C6H2Al2Cl2O4 (P-1)

C6H2Al2Cl2O4 was derived from C6H2B2Cl2O4 (P-1) by replacing B by Al.

Our DFT code relaxed the cell in r2SCAN+D3(BJ), with our DFT code's soft PAW datasets, plane waves to 500 eV, Gaussian smearing of 0.1 eV. That geometry also served for the hybrid DD-r2SCANH (our DFT code). A copy was also relaxed with the hybrid HSE06+D3 (VASP).

Computing times, on virtual CPUs of a shared AMD EPYC server
Method | k-points | One run
r2SCAN+D3(BJ) (our DFT code) | 7×5×5 | 1.7 min on 1 CPU
r2SCAN (our DFT code) | 7×5×5 | 70 s on 4 CPUs
HSE06+D3 (VASP) | 4×3×3 | not given
DD-r2SCANH (our DFT code) | 4×3×3 | 1.8 min on 1 CPU
One run is the wall time to compute the 16-atom cell from scratch, at fixed geometry with those k-points, plus any analysis of its bands, orbitals and charges, which differs between methods. One run of DD-r2SCANH (our DFT code) leaves out the run for its permittivity. Semilocal runs correct the energies, forces and stresses of HSE06+D3 (VASP) for a coarse k-mesh, and a single run's time leaves them out.

An atom moved by 0.9 Å as the cell relaxed, so its bonds may not be those that it was built with. The cell's proportions changed by 28% as it relaxed. The formation energy's elemental references include diamond-cubic C. HSE06+D3 (VASP): In tests on layered crystals, this functional mostly had a layer's own lattice within 1%, but put the layers 2 to 3% too far apart. DD-r2SCANH is a dielectric-dependent global hybrid on r2SCAN, whose share of exact exchange is 1/ε∞. By the cell's electronic permittivity in r2SCAN, 1/ε∞ is 31.1%. The HSE06+D3 k-mesh is coarse, which can put its gap about 0.05 eV off.

Method | Band gap (eV) | Formation energy (eV/atom) | Volume per atom (Å³) | Harmonic-mean electron mass (m_e)
r2SCAN+D3(BJ) | 2.67 | −1.016 | 12.34 | 1.956
HSE06+D3 | 3.49 | n/a | 12.88 | 2.069
DD-r2SCANH | 4.70 | n/a | n/a | n/a

In r2SCAN+D3(BJ) the gap is indirect; the valence edge is mainly C p and O p; the conduction edge is mainly C p.

The crystal is triclinic (P-1). Its primitive cell in POSCAR format:
C6H2Al2Cl2O4
1.0
4.4478 0.0006 0.4958
-0.1185 6.0609 -0.2537
-1.1648 -2.125 7.2809
H Al C O Cl
2 2 6 4 2
Direct
0.8031 0.1299 0.7677
0.1969 0.8701 0.2323
0.3485 0.7939 0.8539
0.6515 0.2061 0.1461
0.7523 0.4985 0.8785
0.2477 0.5015 0.1215
0.877 0.708 0.0034
0.123 0.292 0.9966
0.8783 0.2876 0.8743
0.1217 0.7124 0.1257
0.7091 0.8936 0.0028
0.2909 0.1064 0.9972
0.5074 0.5143 0.7818
0.4926 0.4857 0.2182
0.1384 0.8016 0.605
0.8616 0.1984 0.395